Relaxed structures from a DFT study of B on In's site in In2O3 (Ia-3)

They can include metastable forms and reference structures, such as a clean host or a free molecule. Learned potentials proposed many of the starting structures, and made any amorphous part.

A periodic cell (BIn31O48, charge +2), relaxed in r2SCAN:
80
Lattice="0 0 -10.1568 0 10.1568 0 10.1568 0 0" pbc="T T T"
In 5.127 0.043 -10.151
In 5.042 5.105 -10.138
In 7.59 7.285 -10.125
In 2.567 8.064 -10.075
O 6.484 3.792 -9.178
O 8.779 8.812 -9.176
O 3.599 1.296 -9.145
O 1.408 6.546 -9.142
O 9.164 1.439 -8.867
O 0.941 3.729 -8.861
O 5.927 6.62 -8.79
O 6.433 1.023 -8.731
O 3.705 4.063 -8.75
O 8.765 6.046 -8.719
O 1.271 9.372 -8.636
O 3.939 9.21 -8.524
B 3.303 0.348 -8.004
In 5.076 2.558 -7.981
In 10.107 7.572 -7.888
O 1.874 0.181 -7.7
In 2.191 5.066 -7.632
In 7.199 5.12 -7.601
In 7.98 10.152 -7.631
In 10.024 2.661 -7.411
In 4.991 7.677 -7.196
O 3.838 1.103 -6.775
O 8.747 4.121 -6.503
O 3.714 5.97 -6.499
O 6.464 9.198 -6.5
O 5.985 3.574 -6.395
O 0.946 6.398 -6.399
O 9.199 8.731 -6.381
O 8.917 1.336 -6.087
O 1.391 3.509 -6.145
O 6.466 6.409 -6.035
O 3.741 8.657 -5.832
In 2.616 2.159 -5.114
In 7.621 2.847 -5.087
In 10.143 5.021 -5.064
In 5.074 5.073 -5.056
In 5.056 10.056 -5.096
In 2.533 7.214 -5.041
In 7.593 7.917 -5.046
In 10.077 10.071 -4.971
O 6.481 1.302 -4.187
O 3.642 3.704 -4.141
O 8.735 6.388 -4.1
O 1.39 8.787 -4.072
O 1.01 1.387 -3.882
O 9.181 3.615 -3.758
O 3.757 0.955 -3.725
O 6.428 4.084 -3.661
O 1.33 5.998 -3.652
O 4.111 6.436 -3.665
O 6.054 8.703 -3.691
O 8.785 9.137 -3.59
In 5.082 2.546 -2.902
In 0.008 7.576 -2.846
In 2.227 10.13 -2.561
In 2.883 5.076 -2.508
In 7.936 5.081 -2.534
In 7.234 10.151 -2.543
In 0.016 2.558 -2.242
In 5.069 7.607 -2.163
O 8.793 1.014 -1.491
O 6.039 1.448 -1.36
O 1.328 4.125 -1.427
O 6.406 6.046 -1.387
O 4.096 3.647 -1.339
O 9.156 6.532 -1.325
O 0.991 8.742 -1.282
O 3.754 9.226 -1.35
O 1.423 1.349 -1.046
O 8.745 3.764 -0.988
O 3.626 6.475 -0.888
O 6.491 8.833 -0.919
In 10.085 0.033 -0.09
In 7.599 2.264 -0.04
In 2.502 2.882 -0.018
In 10.148 5.146 -0.028

A periodic cell (BIn63O96), relaxed in r2SCAN:
160
Lattice="-10.1568 -10.1568 0 -10.1568 0 -10.1568 0 -10.1568 -10.1568" pbc="T T T"
In -20.278 -20.285 -20.258
O -11.503 -11.501 -19.312
O -14.26 -13.781 -18.971
O -16.575 -16.139 -18.889
In -13.056 -15.244 -17.776
In -12.345 -10.172 -17.737
In -15.245 -12.7 -17.41
In -10.14 -7.63 -17.443
B -8.086 -10.583 -17.31
O -8.713 -9.46 -16.716
O -14.256 -16.633 -16.591
O -16.596 -14.262 -16.635
O -13.898 -11.124 -16.641
O -11.133 -11.594 -16.53
O -16.109 -18.732 -16.438
O -18.904 -16.675 -16.21
O -13.822 -13.894 -16.195
O -11.509 -8.815 -16.188
In -15.239 -20.219 -15.29
In -12.715 -17.423 -15.245
In -15.25 -15.252 -15.232
In -10.171 -15.262 -15.209
In -17.781 -13.04 -15.201
In -12.721 -12.372 -15.2
In -15.244 -10.153 -15.215
In -10.19 -10.174 -15.157
In -7.568 -8.005 -15.246
In -10.158 -5.097 -15.216
O -13.796 -8.809 -14.276
O -13.794 -18.96 -14.24
O -16.681 -16.577 -14.234
O -11.589 -13.906 -14.244
O -8.742 -11.506 -14.216
O -11.138 -16.679 -13.878
O -16.206 -13.812 -13.883
O -14.279 -11.574 -13.883
O -9.175 -8.731 -13.921
O -11.127 -6.511 -13.883
O -13.907 -16.207 -13.801
O -18.988 -14.27 -13.788
O -8.826 -14.264 -13.813
O -11.512 -11.146 -13.77
O -6.414 -9.228 -13.78
In -15.242 -17.776 -13.026
In -10.164 -12.715 -13.002
In -17.429 -15.238 -12.68
In -12.363 -15.249 -12.681
In -13.05 -10.151 -12.671
In -7.96 -10.16 -12.665
In -2.892 -10.142 -12.685
In -12.359 -5.076 -12.686
In -5.095 -12.67 -12.356
In -10.161 -17.78 -12.329
In -15.241 -12.694 -12.329
In -10.152 -7.617 -12.344
O -8.809 -16.206 -11.578
O -13.896 -14.272 -11.579
O -16.581 -11.129 -11.612
O -11.483 -9.182 -11.576
O -8.818 -6.047 -11.565
O -11.498 -19.361 -11.545
O -11.128 -13.828 -11.477
O -9.192 -11.585 -11.469
O -6.422 -11.118 -11.546
O -14.247 -8.719 -11.51
O -4.118 -8.733 -11.478
O -6.049 -6.522 -11.473
O -11.127 -3.646 -11.482
O -19.324 -11.583 -11.36
O -11.582 -16.587 -11.105
O -16.668 -13.923 -11.121
O -6.509 -13.873 -11.14
O -13.798 -11.493 -11.129
O -3.644 -11.488 -11.12
O -8.729 -8.811 -11.12
O -11.579 -6.41 -11.121
In -7.575 -17.423 -10.161
In -5.074 -15.216 -10.158
In -5.071 -5.09 -10.153
In -10.148 -15.243 -10.143
In -12.701 -13.038 -10.15
In -7.62 -12.355 -10.13
In -17.702 -12.346 -10.092
In -10.161 -10.158 -10.139
In -5.079 -10.157 -10.133
In -15.261 -10.136 -10.125
In -12.702 -7.954 -10.145
In -2.541 -7.976 -10.146
In -7.618 -7.269 -10.136
In -10.154 -5.069 -10.149
In -12.69 -2.867 -10.149
O -16.555 -8.718 -9.299
O -8.735 -13.892 -9.166
O -11.582 -11.505 -9.165
O -6.502 -8.81 -9.167
O -3.654 -6.45 -9.176
O -13.819 -6.408 -9.194
O -8.75 -3.681 -9.16
O -16.051 -11.742 -9
O -9.182 -16.671 -8.81
O -14.221 -13.875 -8.815
O -6.05 -11.576 -8.791
O -0.955 -8.751 -8.784
O -11.107 -8.729 -8.807
O -9.185 -6.48 -8.802
O -11.483 -14.275 -8.716
O -8.823 -11.13 -8.702
O -13.857 -9.186 -8.719
O -3.718 -9.206 -8.707
O -6.418 -6.033 -8.697
O -11.51 -4.114 -8.729
O -8.677 -0.909 -8.342
In -15.286 -7.648 -7.965
In -10.169 -12.704 -7.937
In -5.074 -7.622 -7.942
In -10.185 -2.578 -7.914
In -7.961 -15.246 -7.606
In -12.373 -10.16 -7.608
In -7.282 -10.155 -7.596
In -7.964 -5.064 -7.606
In -2.871 -5.09 -7.612
In -5.103 -2.524 -7.38
In -10.156 -7.622 -7.263
O -14.005 -11.146 -6.5
O -8.826 -9.197 -6.473
O -11.494 -6.053 -6.501
O -1.334 -6.064 -6.499
O -6.434 -3.995 -6.506
O -9.197 -13.836 -6.393
O -11.178 -11.588 -6.396
O -6.05 -8.732 -6.407
O -4.114 -6.489 -6.408
O -9.226 -3.694 -6.402
O -7.109 -1.14 -6.43
O -3.678 -3.718 -6.067
O -6.521 -11.496 -6.021
O -11.598 -8.828 -6.036
O -8.725 -6.422 -6.04
In -12.741 -12.362 -5.053
In -10.18 -10.159 -5.051
In -7.619 -7.955 -5.062
In -2.536 -7.27 -5.077
In -5.085 -5.038 -5.083
In -7.68 -2.845 -5.112
O -6.497 -6.386 -4.128
O -1.432 -3.737 -4.096
O -8.753 -11.5 -4.048
O -6.082 -3.579 -3.779
O -4.173 -1.38 -3.765
O -9.192 -8.737 -3.717
O -3.734 -6.021 -3.668
O -11.522 -11.143 -3.624
O -6.42 -9.158 -3.642
In -5.063 -7.594 -2.881
In -10.156 -12.688 -2.835
In -7.953 -10.143 -2.505
In -7.279 -5.057 -2.549
O -6.032 -6.446 -1.377
O -3.739 -4.078 -1.435
O -8.746 -8.817 -0.945

A periodic cell (BIn63O96, charge +2), relaxed in r2SCAN:
160
Lattice="-10.1568 -10.1568 0 -10.1568 0 -10.1568 0 -10.1568 -10.1568" pbc="T T T"
O -11.383 -11.502 -19.315
O -14.246 -13.794 -18.97
O -16.577 -16.158 -18.883
In -13.094 -15.291 -17.779
In -12.314 -10.148 -17.754
In -10.172 -7.562 -17.486
In -15.231 -12.697 -17.425
B -7.237 -10.186 -16.956
O -16.378 -19.191 -16.726
O -13.861 -11.133 -16.663
O -14.355 -16.77 -16.583
O -16.582 -14.256 -16.648
O -11.121 -11.596 -16.558
O -8.515 -9.619 -16.568
O -18.893 -16.69 -16.245
O -13.81 -13.929 -16.208
O -11.423 -8.809 -16.223
In -15.249 -15.255 -15.254
In -15.187 -20.3 -15.197
In -12.706 -17.432 -15.245
In -10.164 -15.255 -15.199
In -17.764 -13.027 -15.221
In -12.708 -12.376 -15.214
In -10.111 -10.211 -15.2
In -15.214 -10.144 -15.238
In -7.611 -8.005 -15.223
In -10.141 -5.091 -15.231
O -13.804 -18.963 -14.259
O -16.668 -16.6 -14.294
O -13.764 -8.809 -14.316
O -11.579 -13.895 -14.248
O -8.715 -11.519 -14.186
O -11.149 -16.661 -13.89
O -16.194 -13.826 -13.891
O -14.252 -11.566 -13.891
O -9.171 -8.742 -13.901
O -11.096 -6.505 -13.899
O -13.903 -16.197 -13.82
O -18.962 -14.265 -13.807
O -8.82 -14.27 -13.792
O -11.488 -11.14 -13.808
O -6.392 -9.18 -13.816
In -15.226 -17.76 -13.025
In -10.151 -12.698 -12.993
In -17.42 -15.261 -12.719
In -12.368 -15.224 -12.689
In -13.006 -10.135 -12.706
In -7.931 -10.147 -12.662
In -2.886 -10.147 -12.688
In -12.338 -5.074 -12.693
In -10.145 -17.726 -12.365
In -15.204 -12.704 -12.377
In -5.061 -12.684 -12.322
In -10.139 -7.616 -12.348
O -11.527 -19.281 -11.616
O -8.812 -16.18 -11.585
O -13.89 -14.249 -11.56
O -16.575 -11.155 -11.573
O -6.381 -11.102 -11.561
O -11.462 -9.187 -11.574
O -14.195 -8.695 -11.559
O -8.801 -6.022 -11.564
O -11.147 -13.79 -11.48
O -9.167 -11.565 -11.464
O -4.11 -8.72 -11.484
O -6.038 -6.493 -11.493
O -11.092 -3.629 -11.482
O -19.34 -11.547 -11.391
O -11.581 -16.552 -11.118
O -16.649 -13.926 -11.146
O -6.49 -13.866 -11.113
O -13.845 -11.468 -11.112
O -3.597 -11.469 -11.077
O -8.704 -8.79 -11.119
O -11.565 -6.405 -11.131
In -10.229 -20.236 -10.261
In -17.762 -12.424 -10.278
In -7.599 -17.381 -10.191
In -10.164 -15.2 -10.156
In -15.24 -10.066 -10.225
In -12.675 -7.952 -10.154
In -2.558 -7.913 -10.161
In -15.222 -5.07 -10.157
In -10.15 -5.067 -10.161
In -15.226 -15.219 -10.147
In -12.706 -12.992 -10.14
In -7.602 -12.338 -10.134
In -10.132 -10.139 -10.136
In -5.06 -10.137 -10.127
In -7.603 -7.251 -10.138
In -12.672 -2.877 -10.15
O -16.489 -8.649 -9.446
O -8.747 -13.871 -9.177
O -11.564 -11.478 -9.171
O -6.476 -8.781 -9.165
O -13.819 -6.433 -9.191
O -3.653 -6.373 -9.169
O -8.762 -3.561 -9.121
O -9.192 -16.631 -8.836
O -14.351 -13.691 -8.817
O -6.03 -11.557 -8.796
O -11.098 -8.702 -8.808
O -0.93 -8.746 -8.829
O -9.169 -6.421 -8.797
O -11.532 -14.236 -8.724
O -16.496 -11.509 -8.719
O -8.802 -11.113 -8.703
O -13.864 -9.226 -8.747
O -3.684 -9.158 -8.714
O -6.413 -6 -8.71
O -11.528 -4.152 -8.735
O -17.661 -10.757 -8.159
In -15.297 -7.695 -8.014
In -10.154 -12.686 -7.944
In -5.068 -7.594 -7.938
In -10.273 -2.679 -7.855
In -7.952 -15.222 -7.628
In -12.337 -10.146 -7.611
In -7.264 -10.141 -7.6
In -7.94 -5.049 -7.582
In -2.9 -5.025 -7.604
In -10.148 -7.597 -7.266
In -5.106 -2.478 -7.22
O -13.916 -11.119 -6.487
O -8.804 -9.171 -6.482
O -11.526 -6.041 -6.496
O -1.34 -6.029 -6.515
O -6.429 -4.006 -6.477
O -9.182 -13.837 -6.406
O -11.122 -11.574 -6.394
O -6.03 -8.723 -6.409
O -4.097 -6.47 -6.416
O -9.192 -3.675 -6.376
O -6.489 -11.489 -6.027
O -11.574 -8.814 -6.037
O -8.731 -6.407 -6.04
O -3.663 -3.703 -6.042
O -6.619 -1.169 -6.002
In -12.673 -12.352 -5.058
In -10.143 -10.14 -5.058
In -7.597 -7.943 -5.073
In -2.501 -7.267 -5.092
In -5.062 -5.048 -5.062
In -7.636 -2.861 -5.036
O -6.485 -6.388 -4.135
O -1.406 -3.737 -4.099
O -8.714 -11.49 -4.04
O -9.165 -8.71 -3.725
O -3.703 -6.029 -3.672
O -6.037 -3.607 -3.739
O -4.089 -1.423 -3.716
O -11.476 -11.116 -3.621
O -6.383 -9.165 -3.635
In -10.145 -12.691 -2.873
In -5.042 -7.578 -2.902
In -7.928 -10.109 -2.526
In -7.256 -5.048 -2.541
O -6.02 -6.435 -1.391
O -3.709 -4.086 -1.42
O -8.753 -8.806 -0.963

A periodic cell (BIn63O96, charge +4), relaxed in r2SCAN:
160
Lattice="-10.1568 -10.1568 0 -10.1568 0 -10.1568 0 -10.1568 -10.1568" pbc="T T T"
O -11.418 -11.498 -19.326
O -14.275 -13.854 -18.986
O -16.586 -16.37 -18.908
In -13.07 -15.287 -17.792
In -12.316 -10.162 -17.786
In -15.237 -12.719 -17.459
O -7.142 -10.054 -16.893
O -16.575 -14.32 -16.69
O -13.844 -11.166 -16.685
O -14.381 -16.827 -16.55
O -11.073 -11.553 -16.56
O -16.447 -19.046 -16.538
O -18.906 -16.795 -16.275
O -13.815 -13.954 -16.233
O -11.391 -8.791 -16.224
In -17.767 -13.053 -15.261
In -12.689 -17.454 -15.244
In -15.229 -15.244 -15.246
In -12.721 -12.405 -15.243
In -10.148 -5.087 -15.22
In -10.26 -10.21 -15.11
In -4.951 -10.142 -15.069
In -7.622 -7.854 -15.023
O -11.586 -13.911 -14.28
O -8.712 -11.476 -14.307
O -13.761 -8.819 -14.329
O -13.761 -18.959 -14.189
O -16.627 -16.537 -14.212
O -9.181 -8.779 -13.967
O -11.138 -16.676 -13.909
O -16.202 -13.811 -13.917
O -14.263 -11.573 -13.931
O -11.093 -6.526 -13.909
O -13.887 -16.201 -13.835
O -18.96 -14.281 -13.827
O -8.84 -14.281 -13.799
O -11.52 -11.195 -13.771
O -6.386 -9.157 -13.788
In -15.17 -17.732 -12.963
In -10.157 -12.733 -13.019
In -17.424 -15.208 -12.675
In -12.358 -15.244 -12.702
In -7.921 -10.189 -12.673
In -13.035 -10.142 -12.734
In -12.34 -5.073 -12.695
In -2.816 -10.179 -12.626
In -10.146 -17.763 -12.387
In -15.205 -12.713 -12.402
In -5.059 -12.715 -12.31
In -10.151 -7.611 -12.344
O -11.462 -19.318 -11.564
O -8.824 -16.196 -11.597
O -13.894 -14.269 -11.587
O -16.559 -11.133 -11.596
O -6.379 -11.138 -11.579
O -11.481 -9.19 -11.617
O -8.805 -6.039 -11.581
O -11.137 -13.808 -11.503
O -19.341 -11.556 -11.505
O -9.162 -11.59 -11.52
O -14.246 -8.705 -11.536
O -4.082 -8.739 -11.464
O -6.041 -6.488 -11.468
O -11.102 -3.641 -11.492
O -13.786 -11.504 -11.179
O -8.718 -8.81 -11.173
O -11.579 -16.57 -11.137
O -16.642 -13.891 -11.135
O -6.497 -13.93 -11.121
O -3.607 -11.494 -11.07
O -11.574 -6.408 -11.138
In -17.808 -12.393 -10.281
In -15.16 -10.166 -10.273
In -7.65 -17.448 -10.191
In -10.16 -15.208 -10.189
In -12.681 -13.028 -10.18
In -7.6 -12.366 -10.152
In -10.148 -10.167 -10.172
In -12.67 -7.956 -10.186
In -2.537 -7.928 -10.154
In -15.224 -5.119 -10.181
In -10.154 -5.068 -10.163
In -15.225 -15.219 -10.149
In -5.058 -10.149 -10.127
In -7.612 -7.266 -10.146
In -12.667 -2.888 -10.142
O -8.718 -13.905 -9.189
O -11.587 -11.487 -9.195
O -6.489 -8.794 -9.188
O -13.821 -6.465 -9.188
O -3.648 -6.378 -9.172
O -8.75 -3.619 -9.152
O -16.82 -9.06 -9.101
O -9.196 -16.633 -8.851
O -14.313 -13.697 -8.854
O -6.037 -11.579 -8.825
O -16.351 -11.389 -8.798
O -13.95 -9.233 -8.763
O -11.141 -8.727 -8.842
O -0.943 -8.73 -8.821
O -9.178 -6.455 -8.822
O -8.482 -0.581 -8.782
O -11.514 -14.258 -8.741
O -8.817 -11.138 -8.744
O -3.698 -9.159 -8.703
O -6.41 -5.998 -8.697
O -11.514 -4.129 -8.723
B -17.325 -10.313 -8.639
In -10.152 -12.713 -7.963
In -15.233 -7.697 -8.014
In -5.072 -7.596 -7.948
In -10.202 -2.602 -7.915
In -7.938 -15.268 -7.654
In -12.342 -10.16 -7.63
In -7.275 -10.156 -7.631
In -7.945 -5.044 -7.609
In -2.921 -5.013 -7.626
In -0.147 -7.451 -7.377
In -10.153 -7.616 -7.3
In -5.056 -2.432 -7.326
O -13.952 -11.057 -6.475
O -8.815 -9.174 -6.53
O -11.539 -6.078 -6.519
O -1.38 -5.985 -6.487
O -6.438 -3.874 -6.518
O -9.18 -13.902 -6.436
O -11.138 -11.604 -6.428
O -6.036 -8.739 -6.432
O -4.12 -6.446 -6.416
O -9.212 -3.676 -6.404
O -6.488 -11.525 -6.076
O -11.59 -8.838 -6.071
O -8.726 -6.4 -6.066
O -3.672 -3.67 -6.075
O -6.573 -1.046 -6.075
In -12.663 -12.36 -5.069
In -10.142 -10.153 -5.1
In -5.067 -10.166 -5.121
In -7.603 -7.943 -5.106
In -2.533 -7.247 -5.084
In -10.182 -5.116 -5.079
In -5.071 -5.007 -5.08
In -7.693 -2.917 -5.043
O -8.721 -11.51 -4.126
O -6.492 -6.369 -4.145
O -1.417 -3.752 -4.108
O -9.167 -8.727 -3.766
O -6.07 -3.589 -3.753
O -11.477 -11.121 -3.658
O -6.381 -9.169 -3.679
O -3.725 -6.023 -3.668
O -4.065 -1.456 -3.69
In -10.148 -12.694 -2.896
In -5.066 -7.595 -2.934
In -7.931 -10.147 -2.597
In -7.275 -5.086 -2.542
O -3.721 -4.115 -1.418
O -6.053 -6.55 -1.345
O -8.687 -8.806 -1.025
In -10.102 -10.1 -0.025

A periodic cell (BIn63O96, charge +1, atomic moments summing to 0.9 μB), relaxed in r2SCAN:
160
Lattice="-10.1568 -10.1568 0 -10.1568 0 -10.1568 0 -10.1568 -10.1568" pbc="T T T"
In -20.289 -20.286 -20.276
O -11.49 -11.503 -19.318
O -14.257 -13.794 -18.975
O -16.572 -16.185 -18.899
In -13.044 -15.237 -17.775
In -12.342 -10.173 -17.746
In -15.245 -12.702 -17.422
In -10.151 -7.623 -17.447
B -8.048 -10.593 -17.299
O -16.59 -14.275 -16.65
O -13.894 -11.132 -16.653
O -8.68 -9.478 -16.704
O -14.259 -16.65 -16.583
O -16.115 -18.741 -16.489
O -11.131 -11.595 -16.54
O -18.906 -16.682 -16.22
O -13.823 -13.903 -16.2
O -11.502 -8.814 -16.196
In -15.246 -20.237 -15.29
In -12.703 -17.431 -15.237
In -10.169 -15.262 -15.213
In -15.249 -15.25 -15.229
In -17.782 -13.044 -15.213
In -12.716 -12.375 -15.209
In -15.24 -10.158 -15.228
In -10.187 -10.178 -15.166
In -7.58 -8.002 -15.247
In -10.161 -5.094 -15.221
O -13.806 -18.965 -14.256
O -13.792 -8.811 -14.284
O -16.678 -16.583 -14.248
O -11.588 -13.908 -14.25
O -8.734 -11.51 -14.23
O -11.137 -16.679 -13.882
O -16.207 -13.816 -13.889
O -14.276 -11.576 -13.891
O -9.173 -8.737 -13.925
O -11.125 -6.51 -13.891
O -13.904 -16.21 -13.806
O -18.985 -14.273 -13.797
O -8.825 -14.27 -13.811
O -11.506 -11.15 -13.779
O -6.416 -9.228 -13.811
In -15.241 -17.777 -13.033
In -10.161 -12.717 -13.008
In -17.432 -15.237 -12.685
In -12.363 -15.248 -12.685
In -7.957 -10.164 -12.673
In -13.038 -10.147 -12.69
In -2.892 -10.143 -12.692
In -12.354 -5.075 -12.69
In -5.089 -12.675 -12.359
In -10.144 -7.614 -12.353
In -10.163 -17.78 -12.338
In -15.237 -12.697 -12.345
O -11.495 -19.357 -11.554
O -8.814 -16.207 -11.582
O -13.897 -14.271 -11.579
O -16.568 -11.121 -11.596
O -6.417 -11.121 -11.558
O -11.479 -9.181 -11.584
O -8.814 -6.045 -11.568
O -11.129 -13.827 -11.483
O -9.188 -11.587 -11.477
O -14.239 -8.709 -11.512
O -4.116 -8.733 -11.487
O -6.049 -6.516 -11.485
O -11.122 -3.643 -11.485
O -19.318 -11.576 -11.366
O -11.582 -16.587 -11.111
O -16.665 -13.907 -11.12
O -6.504 -13.886 -11.14
O -13.788 -11.494 -11.142
O -3.638 -11.49 -11.124
O -8.725 -8.812 -11.129
O -11.57 -6.406 -11.126
In -7.604 -17.415 -10.168
In -12.695 -13.037 -10.157
In -15.207 -10.14 -10.167
In -2.542 -7.969 -10.151
In -12.677 -7.949 -10.153
In -10.147 -5.066 -10.154
In -5.074 -5.09 -10.161
In -12.685 -2.868 -10.154
In -10.156 -15.239 -10.148
In -7.617 -12.357 -10.138
In -17.712 -12.341 -10.103
In -10.155 -10.159 -10.145
In -5.075 -10.157 -10.14
In -7.617 -7.27 -10.141
O -16.547 -8.737 -9.286
O -8.733 -13.898 -9.173
O -11.584 -11.502 -9.171
O -6.496 -8.809 -9.172
O -13.809 -6.41 -9.194
O -3.654 -6.435 -9.179
O -8.742 -3.676 -9.163
O -16.048 -11.697 -8.979
O -9.181 -16.669 -8.816
O -14.25 -13.838 -8.823
O -6.047 -11.578 -8.802
O -0.946 -8.752 -8.793
O -11.106 -8.73 -8.811
O -9.183 -6.478 -8.805
O -11.495 -14.271 -8.721
O -8.821 -11.133 -8.709
O -13.857 -9.183 -8.733
O -3.712 -9.197 -8.714
O -6.416 -6.03 -8.705
O -11.504 -4.112 -8.731
O -8.627 -0.927 -8.328
In -15.232 -7.627 -7.974
In -10.167 -12.704 -7.942
In -5.075 -7.619 -7.945
In -10.178 -2.579 -7.913
In -7.961 -15.25 -7.613
In -12.363 -10.159 -7.612
In -7.28 -10.157 -7.604
In -7.961 -5.067 -7.608
In -2.88 -5.08 -7.616
In -10.151 -7.623 -7.267
In -5.101 -2.521 -7.345
O -14.001 -11.135 -6.507
O -8.824 -9.199 -6.475
O -11.498 -6.056 -6.501
O -1.339 -6.057 -6.505
O -6.431 -3.996 -6.506
O -9.194 -13.844 -6.404
O -11.174 -11.59 -6.401
O -6.049 -8.735 -6.41
O -4.115 -6.485 -6.412
O -9.217 -3.692 -6.402
O -7.04 -1.133 -6.422
O -3.677 -3.714 -6.068
O -6.518 -11.505 -6.031
O -11.594 -8.83 -6.04
O -8.724 -6.423 -6.042
In -12.731 -12.36 -5.055
In -10.174 -10.162 -5.054
In -7.617 -7.958 -5.066
In -2.534 -7.267 -5.082
In -5.082 -5.043 -5.081
In -7.675 -2.858 -5.103
O -8.747 -11.504 -4.05
O -6.496 -6.39 -4.124
O -1.431 -3.737 -4.098
O -6.078 -3.589 -3.776
O -4.17 -1.387 -3.772
O -9.186 -8.739 -3.714
O -3.736 -6.025 -3.666
O -11.517 -11.14 -3.627
O -6.413 -9.167 -3.645
In -5.063 -7.599 -2.891
In -10.153 -12.69 -2.841
In -7.278 -5.063 -2.55
In -7.945 -10.145 -2.513
O -6.042 -6.478 -1.362
O -3.737 -4.084 -1.437
O -8.73 -8.819 -0.938
In -5.068 -5.064 -0.01

A periodic cell (BIn63O96, charge +3, atomic moments summing to 0.9 μB), relaxed in r2SCAN:
160
Lattice="-10.1568 -10.1568 0 -10.1568 0 -10.1568 0 -10.1568 -10.1568" pbc="T T T"
O -11.389 -11.51 -19.321
O -14.255 -13.818 -18.973
O -16.581 -16.25 -18.881
In -13.089 -15.292 -17.773
In -12.314 -10.145 -17.759
In -10.185 -7.554 -17.487
In -15.228 -12.699 -17.432
B -7.171 -10.1 -16.926
O -16.34 -19.135 -16.678
O -16.574 -14.273 -16.665
O -13.856 -11.134 -16.669
O -14.334 -16.76 -16.568
O -11.109 -11.586 -16.568
O -8.474 -9.593 -16.605
O -18.897 -16.689 -16.247
O -13.806 -13.923 -16.212
O -11.415 -8.809 -16.225
In -15.175 -20.301 -15.17
In -12.693 -17.43 -15.234
In -10.157 -15.253 -15.201
In -15.237 -15.247 -15.248
In -17.764 -13.031 -15.233
In -12.698 -12.372 -15.222
In -10.093 -10.207 -15.218
In -15.213 -10.149 -15.247
In -7.621 -7.975 -15.192
In -10.143 -5.089 -15.232
O -16.657 -16.592 -14.287
O -11.574 -13.891 -14.254
O -13.764 -8.808 -14.312
O -13.795 -18.962 -14.249
O -8.696 -11.509 -14.204
O -11.141 -16.656 -13.892
O -16.195 -13.823 -13.902
O -14.244 -11.565 -13.9
O -9.171 -8.744 -13.904
O -11.097 -6.506 -13.9
O -13.898 -16.195 -13.815
O -18.96 -14.266 -13.811
O -8.816 -14.264 -13.797
O -11.471 -11.134 -13.823
O -6.393 -9.18 -13.814
In -15.217 -17.757 -13.017
In -10.146 -12.695 -13.003
In -17.421 -15.264 -12.724
In -12.361 -15.22 -12.693
In -2.884 -10.153 -12.683
In -12.99 -10.133 -12.729
In -7.929 -10.15 -12.657
In -12.338 -5.076 -12.696
In -10.15 -17.728 -12.37
In -15.19 -12.716 -12.396
In -5.062 -12.695 -12.318
In -10.141 -7.615 -12.35
O -11.526 -19.278 -11.621
O -8.822 -16.179 -11.591
O -13.887 -14.252 -11.558
O -16.563 -11.155 -11.572
O -6.382 -11.117 -11.562
O -11.471 -9.183 -11.576
O -8.802 -6.023 -11.567
O -11.142 -13.787 -11.485
O -9.167 -11.568 -11.47
O -14.214 -8.697 -11.545
O -4.109 -8.726 -11.481
O -6.04 -6.495 -11.491
O -11.092 -3.629 -11.485
O -19.342 -11.539 -11.409
O -16.639 -13.93 -11.16
O -11.582 -16.552 -11.118
O -6.49 -13.896 -11.11
O -13.813 -11.48 -11.142
O -3.601 -11.479 -11.08
O -8.712 -8.791 -11.12
O -11.568 -6.404 -11.131
In -10.245 -20.244 -10.271
In -17.778 -12.445 -10.329
In -15.183 -10.107 -10.263
In -7.642 -17.381 -10.19
In -10.171 -15.195 -10.16
In -12.667 -7.949 -10.157
In -2.561 -7.91 -10.161
In -15.226 -5.093 -10.156
In -10.149 -5.067 -10.168
In -12.679 -2.887 -10.156
In -15.224 -15.224 -10.15
In -12.696 -13 -10.145
In -7.603 -12.347 -10.136
In -10.135 -10.144 -10.138
In -5.062 -10.14 -10.126
In -7.604 -7.253 -10.137
O -16.573 -8.774 -9.371
O -8.737 -13.885 -9.177
O -11.573 -11.475 -9.17
O -6.479 -8.783 -9.165
O -13.832 -6.457 -9.18
O -3.653 -6.368 -9.166
O -8.758 -3.538 -9.12
O -9.197 -16.631 -8.837
O -14.362 -13.674 -8.824
O -6.031 -11.564 -8.802
O -13.901 -9.234 -8.751
O -11.114 -8.704 -8.809
O -0.927 -8.748 -8.833
O -9.171 -6.415 -8.8
O -11.533 -14.235 -8.724
O -16.497 -11.479 -8.747
O -8.805 -11.12 -8.708
O -3.685 -9.155 -8.715
O -6.413 -5.996 -8.709
O -11.535 -4.163 -8.746
O -17.461 -10.515 -8.286
In -15.264 -7.694 -7.972
In -10.151 -12.687 -7.944
In -5.07 -7.595 -7.937
In -10.299 -2.696 -7.855
In -7.948 -15.233 -7.627
In -12.336 -10.146 -7.61
In -7.267 -10.145 -7.604
In -7.936 -5.045 -7.585
In -2.901 -5.027 -7.604
In -10.147 -7.595 -7.269
In -5.081 -2.481 -7.212
O -13.924 -11.106 -6.485
O -8.807 -9.169 -6.486
O -11.517 -6.04 -6.497
O -1.345 -6.027 -6.514
O -6.425 -3.984 -6.481
O -9.18 -13.842 -6.41
O -11.126 -11.576 -6.397
O -6.031 -8.724 -6.408
O -4.101 -6.466 -6.412
O -9.188 -3.667 -6.382
O -6.63 -1.138 -6.081
O -6.487 -11.496 -6.035
O -11.577 -8.813 -6.042
O -8.722 -6.401 -6.043
O -3.657 -3.702 -6.041
In -12.666 -12.353 -5.056
In -10.143 -10.139 -5.062
In -7.598 -7.942 -5.078
In -2.502 -7.266 -5.092
In -5.062 -5.046 -5.06
In -7.635 -2.857 -5.044
O -6.487 -6.387 -4.123
O -1.409 -3.741 -4.101
O -8.714 -11.492 -4.048
O -9.163 -8.711 -3.723
O -3.711 -6.033 -3.666
O -6.041 -3.605 -3.741
O -4.09 -1.433 -3.717
O -11.477 -11.116 -3.623
O -6.381 -9.17 -3.64
In -10.15 -12.694 -2.885
In -5.048 -7.585 -2.912
In -7.927 -10.111 -2.539
In -7.262 -5.056 -2.541
O -6.043 -6.497 -1.356
O -3.717 -4.105 -1.417
O -8.744 -8.813 -0.952
